Relaxed structures: Sb2SSeTe

One point defect at a time was put into Sb2SSeTe: Sb-on-S antisite; Te-on-S antisite; Te interstitial. The perfect cell has 35 atoms. Its lattice was held, and the atoms relaxed.

A neutral Sb-on-S antisite in Sb2SSeTe (R3m), 35-atom cell, relaxed in PBE+D3(BJ) (VASP):
{"group": "R3", "cell": {"a": 10.743, "c": 28.287}, "sites": [["S", "9b", 0.0499, 0.2341, 0.4548], ["S", "9b", 0.1418, 0.7103, 0.7876], ["Sb", "3a", 0, 0, 0.4063], ["Sb", "3a", 0, 0, 0.592], ["Sb", "3a", 0, 0, 0.8039], ["Sb", "9b", 0.0434, 0.2384, 0.0719], ["Sb", "9b", 0.0475, 0.2368, 0.2623], ["Sb", "9b", 0.1354, 0.7142, 0.4103], ["Sb", "9b", 0.1424, 0.7191, 0.595], ["Se", "3a", 0, 0, 0.2076], ["Se", "9b", 0.0482, 0.2393, 0.8735], ["Se", "9b", 0.1416, 0.7124, 0.2064], ["Te", "3a", 0, 0, 0.0023], ["Te", "9b", 0.0457, 0.2336, 0.6678], ["Te", "9b", 0.1461, 0.719, 0.9997]]}

A neutral Te-on-S antisite in Sb2SSeTe (R3m), 35-atom cell, relaxed in PBE+D3(BJ) (VASP):
{"group": "R3", "cell": {"a": 10.743, "c": 28.287}, "sites": [["S", "9b", 0.0487, 0.2347, 0.4548], ["S", "9b", 0.1409, 0.7103, 0.7879], ["Sb", "3a", 0, 0, 0.4075], ["Sb", "3a", 0, 0, 0.5936], ["Sb", "9b", 0.0456, 0.2383, 0.0732], ["Sb", "9b", 0.0505, 0.2382, 0.2613], ["Sb", "9b", 0.133, 0.7147, 0.4071], ["Sb", "9b", 0.1422, 0.7169, 0.5953], ["Se", "3a", 0, 0, 0.2069], ["Se", "9b", 0.049, 0.2443, 0.8746], ["Se", "9b", 0.1408, 0.7111, 0.2067], ["Te", "3a", 0, 0, 0.0027], ["Te", "3a", 0, 0, 0.8005], ["Te", "9b", 0.0466, 0.2355, 0.6681], ["Te", "9b", 0.1481, 0.721, 0.0006]]}

A neutral Te interstitial in Sb2SSeTe (R3m), 35-atom cell, relaxed in PBE+D3(BJ) (VASP):
36
Lattice="-10.1507 3.5163 0 -8.1206 -7.0326 0 -4.0603 4.6884 9.4291" pbc="T T T"
Te -3.874 0.106 0.024
Te -14.188 -3.532 0.082
Te -8.084 -0.087 0.053
Te -9.97 3.426 0.114
Sb -10.424 -0.94 1.847
Sb -12.126 -4.591 2.035
Sb -14.383 -1.121 2.03
Sb -5.817 -1.023 1.993
Sb -8.042 -4.828 2.112
Sb -8.064 2.273 2.092
Sb -12.098 2.39 2.107
S -12.499 -2.187 3.298
S -16.253 -2.456 3.444
S -14.149 1.221 3.426
S -10.155 1.203 3.427
S -5.886 1.172 3.409
S -12.077 4.603 3.418
S -9.829 -2.44 3.674
Te -7.44 -2.551 3.967
Se -12.065 -0.014 5.775
Se -8.09 0.09 5.83
Se -14.261 3.514 5.837
Se -10.215 3.6 5.776
Se -5.991 3.524 5.858
Se -15.938 -0.155 6.074
Se -20.326 -0.161 6.153
Sb -8.174 2.425 7.25
Sb -12.171 2.348 7.27
Sb -13.948 -1.207 7.418
Sb -10.065 -1.074 7.378
Sb -16.143 2.314 7.454
Sb -14.277 5.759 7.48
Sb -10.149 5.769 7.544
Te -10.226 1.259 9.336
Te -16.53 4.753 9.329
Te -14.133 1.237 9.424
